Relaxed structures: Pd2Sn3

Films of Pd2Sn3 with (0001) faces were cut to different thicknesses. Each has the bulk's composition, and bare surfaces. The in-plane lattice was held at the bulk's, and all atoms relaxed.

Pd2Sn3 (P63/mmc), relaxed in LDA (VASP):
{"group": "P6_3/mmc", "cell": {"a": 4.294, "c": 12.94}, "sites": [["Pd", "4f", "1/3", "2/3", 0.1449], ["Sn", "2b", 0, 0, 0.25], ["Sn", "4f", "1/3", "2/3", 0.5704]]}

Pd2Sn3 (P63/mmc), relaxed in r2SCAN+SOC (our DFT code):
{"group": "P6_3/mmc", "cell": {"a": 4.349, "c": 13.127}, "sites": [["Pd", "4f", "1/3", "2/3", 0.1447], ["Sn", "2b", 0, 0, 0.25], ["Sn", "4f", "1/3", "2/3", 0.5695]]}

Pd2Sn3 (P63/mmc), relaxed in mBEEF (VASP):
{"group": "P6_3/mmc", "cell": {"a": 4.325, "c": 12.99}, "sites": [["Pd", "4f", "1/3", "2/3", 0.1443], ["Sn", "2b", 0, 0, 0.25], ["Sn", "4f", "1/3", "2/3", 0.5701]]}

The (0001) surface of Pd2Sn3 (P63/mmc), 6.5 Å film, relaxed in r2SCAN (our DFT code) (doubtful: the k-mesh, or the interpolation on it, may be too coarse):
5
Lattice="4.3514 0 0 -2.1757 3.7684 0 0 0 17.6876" pbc="T T F"
Sn 2.176 1.256 6.614
Pd 0 2.512 7.488
Sn 0 0 8.844
Pd 0 2.512 10.2
Sn 2.176 1.256 11.074

The (0001) surface of Pd2Sn3 (P63/mmc), 6.5 Å film, relaxed in PBEsol (our DFT code) (doubtful: the k-mesh, or the interpolation on it, may be too coarse):
5
Lattice="4.3281 0 0 -2.1641 3.7483 0 0 0 17.6876" pbc="T T F"
Sn 2.164 1.249 6.635
Pd 0 2.499 7.499
Sn 0 0 8.844
Pd 0 2.499 10.189
Sn 2.164 1.249 11.053

The (0001) surface of Pd2Sn3 (P63/mmc), 6.5 Å film, relaxed in LDA (VASP) (doubtful: the k-mesh, or the interpolation on it, may be too coarse):
5
Lattice="4.2945 0 0 -2.1472 3.7191 0 0 0 17.6876" pbc="T T F"
Sn 2.147 1.24 6.647
Pd 0 2.479 7.508
Sn 0 0 8.844
Pd 0 2.479 10.179
Sn 2.147 1.24 11.041

The (0001) surface of Pd2Sn3 (P63/mmc), 6.5 Å film, relaxed in r2SCAN+SOC (our DFT code) (doubtful: the k-mesh, or the interpolation on it, may be too coarse):
5
Lattice="4.3488 0 0 -2.1744 3.7662 0 0 0 17.6876" pbc="T T F"
Sn 2.174 1.255 6.605
Pd 0 2.511 7.486
Sn 0 0 8.844
Pd 0 2.511 10.202
Sn 2.174 1.255 11.083

The (0001) surface of Pd2Sn3 (P63/mmc), 6.5 Å film, relaxed in mBEEF (VASP) (doubtful: the k-mesh, or the interpolation on it, may be too coarse):
5
Lattice="4.3254 0 0 -2.1627 3.7459 0 0 0 17.6876" pbc="T T F"
Sn 2.163 1.249 6.634
Pd 0 2.497 7.494
Sn 0 0 8.844
Pd 0 2.497 10.194
Sn 2.163 1.249 11.054

The (0001) surface of Pd2Sn3 (P63/mmc), 13.0 Å film, relaxed in r2SCAN (our DFT code) (doubtful: the k-mesh, or the interpolation on it, may be too coarse):
10
Lattice="4.3514 0 0 -2.1757 3.7684 0 0 0 24.1988" pbc="T T F"
Sn 2.176 1.256 6.599
Pd 0 2.512 7.449
Sn 0 0 8.807
Pd 0 2.512 10.196
Sn 2.176 1.256 11.187
Sn 0 2.512 13.011
Pd 2.176 1.256 14.003
Sn 0 0 15.392
Pd 2.176 1.256 16.75
Sn 0 2.512 17.6

The (0001) surface of Pd2Sn3 (P63/mmc), 13.0 Å film, relaxed in PBEsol (our DFT code) (doubtful: the k-mesh, or the interpolation on it, may be too coarse):
10
Lattice="4.3281 0 0 -2.1641 3.7483 0 0 0 24.1988" pbc="T T F"
Sn 2.164 1.249 6.637
Pd 0 2.499 7.481
Sn 0 0 8.842
Pd 0 2.499 10.205
Sn 2.164 1.249 11.188
Sn 0 2.499 13.011
Pd 2.164 1.249 13.994
Sn 0 0 15.357
Pd 2.164 1.249 16.718
Sn 0 2.499 17.562

The (0001) surface of Pd2Sn3 (P63/mmc), 13.0 Å film, relaxed in LDA (VASP) (doubtful: the k-mesh, or the interpolation on it, may be too coarse):
10
Lattice="4.2945 0 0 -2.1472 3.7191 0 0 0 24.1988" pbc="T T F"
Sn 2.147 1.24 6.679
Pd 0 2.479 7.515
Sn 0 0 8.867
Pd 0 2.479 10.218
Sn 2.147 1.24 11.193
Sn 0 2.479 13.006
Pd 2.147 1.24 13.981
Sn 0 0 15.332
Pd 2.147 1.24 16.684
Sn 0 2.479 17.519

The (0001) surface of Pd2Sn3 (P63/mmc), 13.0 Å film, relaxed in r2SCAN+SOC (our DFT code) (doubtful: the k-mesh, or the interpolation on it, may be too coarse):
10
Lattice="4.3488 0 0 -2.1744 3.7662 0 0 0 24.1988" pbc="T T F"
Sn 2.174 1.255 6.594
Pd 0 2.511 7.448
Sn 0 0 8.805
Pd 0 2.511 10.195
Sn 2.174 1.255 11.188
Sn 0 2.511 13.011
Pd 2.174 1.255 14.004
Sn 0 0 15.394
Pd 2.174 1.255 16.751
Sn 0 2.511 17.605

The (0001) surface of Pd2Sn3 (P63/mmc), 19.5 Å film, relaxed in r2SCAN (our DFT code):
15
Lattice="4.3514 0 0 -2.1757 3.7684 0 0 0 30.71" pbc="T T F"
Sn 2.176 1.256 6.546
Pd 0 2.512 7.424
Sn 0 0 8.78
Pd 0 2.512 10.171
Sn 2.176 1.256 11.164
Sn 0 2.512 12.994
Pd 2.176 1.256 13.972
Sn 0 0 15.355
Pd 2.176 1.256 16.738
Sn 0 2.512 17.716
Sn 2.176 1.256 19.546
Pd 0 2.512 20.539
Sn 0 0 21.93
Pd 0 2.512 23.286
Sn 2.176 1.256 24.164

The (0001) surface of Pd2Sn3 (P63/mmc), 19.5 Å film, relaxed in PBEsol (our DFT code):
15
Lattice="4.3281 0 0 -2.1641 3.7483 0 0 0 30.71" pbc="T T F"
Sn 2.164 1.249 6.605
Pd 0 2.499 7.476
Sn 0 0 8.832
Pd 0 2.499 10.2
Sn 2.164 1.249 11.187
Sn 0 2.499 13.016
Pd 2.164 1.249 13.985
Sn 0 0 15.355
Pd 2.164 1.249 16.725
Sn 0 2.499 17.694
Sn 2.164 1.249 19.523
Pd 0 2.499 20.51
Sn 0 0 21.878
Pd 0 2.499 23.234
Sn 2.164 1.249 24.105

The (0001) surface of Pd2Sn3 (P63/mmc), 19.5 Å film, relaxed in LDA (VASP):
15
Lattice="4.2945 0 0 -2.1472 3.7191 0 0 0 30.71" pbc="T T F"
Sn 2.147 1.24 6.673
Pd 0 2.479 7.537
Sn 0 0 8.886
Pd 0 2.479 10.24
Sn 2.147 1.24 11.214
Sn 0 2.479 13.038
Pd 2.147 1.24 13.994
Sn 0 0 15.355
Pd 2.147 1.24 16.716
Sn 0 2.479 17.672
Sn 2.147 1.24 19.496
Pd 0 2.479 20.47
Sn 0 0 21.824
Pd 0 2.479 23.173
Sn 2.147 1.24 24.037

The (0001) surface of Pd2Sn3 (P63/mmc), 19.5 Å film, relaxed in r2SCAN+SOC (our DFT code):
15
Lattice="4.3488 0 0 -2.1744 3.7662 0 0 0 30.71" pbc="T T F"
Sn 2.174 1.255 6.541
Pd 0 2.511 7.423
Sn 0 0 8.778
Pd 0 2.511 10.169
Sn 2.174 1.255 11.163
Sn 0 2.511 12.992
Pd 2.174 1.255 13.972
Sn 0 0 15.355
Pd 2.174 1.255 16.738
Sn 0 2.511 17.718
Sn 2.174 1.255 19.547
Pd 0 2.511 20.541
Sn 0 0 21.932
Pd 0 2.511 23.287
Sn 2.174 1.255 24.169
